Computed properties of TlMgSbBr6 (P312)

TlMgSbBr6 was built from TlCdSbBr6 (P312) by replacing Cd by Mg.

How was it computed?
Structure relaxed by PBEsol in the program VASP. Relaxed separately: the hybrid HSE06 (VASP) and the machine-learned potential PET-OMAD-S.

Computing times, on virtual CPUs of a shared Intel Xeon server
Method | k-points | One run
PBEsol (VASP) | 4×4×4 | 88 s on 1 CPU
DD-r2SCANH (VASP) | 2×2×2 | 3.3 min on 1 CPU
HSE06 (VASP) | 3×3×3 | 3 min on 16 CPUs
PET-OMAD-S | n/a | under 1 s on 1 CPU
One run is the wall time to compute the 9-atom cell from scratch, at fixed geometry with those k-points, plus any analysis of its bands, orbitals and charges, which differs between methods. One run of DD-r2SCANH (VASP) leaves out the run for its permittivity. Semilocal runs correct the energies, forces and stresses of HSE06 (VASP) for a coarse k-mesh, and a single run's time leaves them out.

Spin-orbit coupling is left out of the properties listed below, though the crystal holds Sb and Tl. The formation energy's elemental references include the Br2 molecule. The HSE06 k-mesh is coarse, which can put its gap about 0.05 eV off.

Where are the atoms?
data_TlMgSbBr6
_symmetry_space_group_name_H-M 'P312'
_symmetry_Int_Tables_number 149
_cell_length_a 7.042
_cell_length_b 7.042
_cell_length_c 7.108
_cell_angle_alpha 90
_cell_angle_beta 90
_cell_angle_gamma 120
loop_
_atom_site_label
_atom_site_fract_x
_atom_site_fract_y
_atom_site_fract_z
Br1 0.0145 0.3754 0.2778
Mg1 0.3333 0.6667 0.5
Sb1 0.6667 0.3333 0.5
Tl1 0 0 0

Mg has 6 Br at 2.67 Å; Tl has 6 Br at 3.26 Å; Sb has 6 Br at 2.80 Å.

What does the calculation predict?
Band gap (eV): PBEsol gives 2.48, HSE06 gives 3.40
Formation energy (eV/atom): PBEsol gives −1.088, HSE06 gives −1.100, PET-OMAD-S gives −1.068
Volume per atom (Å³): PBEsol gives 33.92, HSE06 gives 36.06, PET-OMAD-S gives 33.94
Bulk modulus (GPa): PBEsol gives 16, PET-OMAD-S gives 17
Harmonic-mean electron mass (m_e): PBEsol gives 1.015, HSE06 gives 1.074
Harmonic-mean hole mass (m_e): PBEsol gives 1.68, HSE06 gives 1.82

In PBEsol the gap is indirect; the valence edge is mainly Br p; the conduction edge is mainly Sb p and Br p.

What is known of its stability?
At 0 K, PBEsol finds a vibration that is very soft or unstable, though local-orbital PBEsol in the program SIESTA finds no imaginary vibration at the zone centre.